Crystal record: RbMn4VO7 (Cmc21)

The starting structure is that of KZn4SbO7 (P63mc), with Zn replaced by Mn, K replaced by Rb, and Sb replaced by V.

Method
VASP relaxed the atoms and the lattice in PBE+U, with PBE PAW potentials (O, V_pv, Mn_pv, Rb_sv), a 520 eV cutoff, Gaussian smearing of 0.05 eV, U = 3.25 eV on V d, U = 3.9 eV on Mn d and 4×4×2 k-points along the computed cell's own vectors. r2SCAN was run once at that geometry, with no U, from the same starting spins. The spins are collinear and spin–orbit coupling is left out, so no moment has an orbital part. An atom's moment is the part within a sphere round it, so the atoms' moments needn't add up to the cell's. In a test, such moments on V to Ni lay typically 0.2 to 0.4 μB from measured ordered moments. In a test, a search of spin orders like the one below ended with antiparallel spins for three in four known antiferromagnets, and with parallel ones for seven in eight ferromagnets.

Computing times, on virtual CPUs of a shared server
Method | k-points | Work | Runs | Total CPU time
PBE+U (VASP) | 4×4×2 | 1 cell of 26 atoms, relaxed | 12 | 9.9 h
r2SCAN (VASP) | 4×4×2 | 1 cell of 26 atoms, fixed geometry | 1 | 1.9 h
A total includes any relaxation, mostly from another method's geometry, and further runs for band edges, spin states, other properties or references, whose cells and meshes can differ.

The PBE+U formation energy is against the pure elements, each relaxed by the same method but with no U on V or Mn. It includes the fitted corrections of Wang et al. (2021) that the Materials Project uses: −0.687 eV for each O, −1.700 eV for each V and −1.668 eV for each Mn. In a test on known compounds, such values lay typically 0.05 eV per atom from measured enthalpies, and over 0.18 in one case of ten. It doesn't show whether the crystal is stable against other compounds.

Structure
The crystal is orthorhombic (Cmc21). Its 26-atom cell in fractional coordinates:
a, b, c = 6.271, 6.271, 10.127 Å; α, β, γ = 90°, 90°, 119.51°
O 0.0048 0.9952 0.5519
O 0.9952 0.0048 0.0519
O 0.3718 0.1878 0.8049
O 0.8122 0.6282 0.8049
O 0.8131 0.1869 0.8053
O 0.6282 0.8122 0.3049
O 0.1878 0.3718 0.3049
O 0.1869 0.8131 0.3053
O 0.96 0.4775 0.5855
O 0.5225 0.04 0.5855
O 0.5214 0.4786 0.5851
O 0.04 0.5225 0.0855
O 0.4775 0.96 0.0855
O 0.4786 0.5214 0.0851
V 0.666 0.334 0.6952
V 0.334 0.666 0.1952
Mn 0.0004 0.9996 0.7561
Mn 0.9996 0.0004 0.2561
Mn 0.1853 0.8147 0.5078
Mn 0.6473 0.8234 0.5067
Mn 0.1766 0.3527 0.5067
Mn 0.8147 0.1853 0.0078
Mn 0.3527 0.1766 0.0067
Mn 0.8234 0.6473 0.0067
Rb 0.6662 0.3338 0.3247
Rb 0.3338 0.6662 0.8247

Spin moments in μB, in the same order of atoms:
PBE+U: 0.00 0.00 0.00 0.00 0.01 0.00 0.00 0.01 0.00 0.00 0.00 0.00 0.00 0.00 −0.08 −0.08 4.51 4.51 4.40 −4.43 −4.43 4.40 −4.43 −4.43 0.00 0.00
r2SCAN: 0.01 0.01 0.00 0.00 0.04 0.00 0.00 0.04 0.00 0.00 −0.02 0.00 0.00 −0.02 −0.12 −0.12 4.36 4.36 4.19 −4.23 −4.23 4.19 −4.23 −4.23 0.00 0.00

Results
Net spin moment of the 26-atom cell: PBE+U gives 0.00 μB, r2SCAN gives 0.00 μB
Formation energy: PBE+U gives −2.020 eV/atom
Volume: PBE+U gives 13.33 Å³ per atom

In PBE+U the state given has antiparallel spins that cancel, and a gap at the computed k-points. Its spins started with sizes of 3 μB on V and 5 μB on Mn. The crystal was first relaxed from a start with parallel spins, and two other patterns of signs were then tried at that geometry. The lower lay 74 meV per atom of Mn or V below the first state, so it was relaxed in its turn and is the one given. The first had parallel spins, with a net moment of 40.00 μB for this cell. An order that wasn't tried may lie lower. The relaxation kept the symmetry of the atoms and their starting spins. Any distortions of under 0.02 Å were then averaged out. The crystal started in the space group P63mc and ended in Cmc21. That change may belong to this one state at 0 K, and need not be seen in a sample.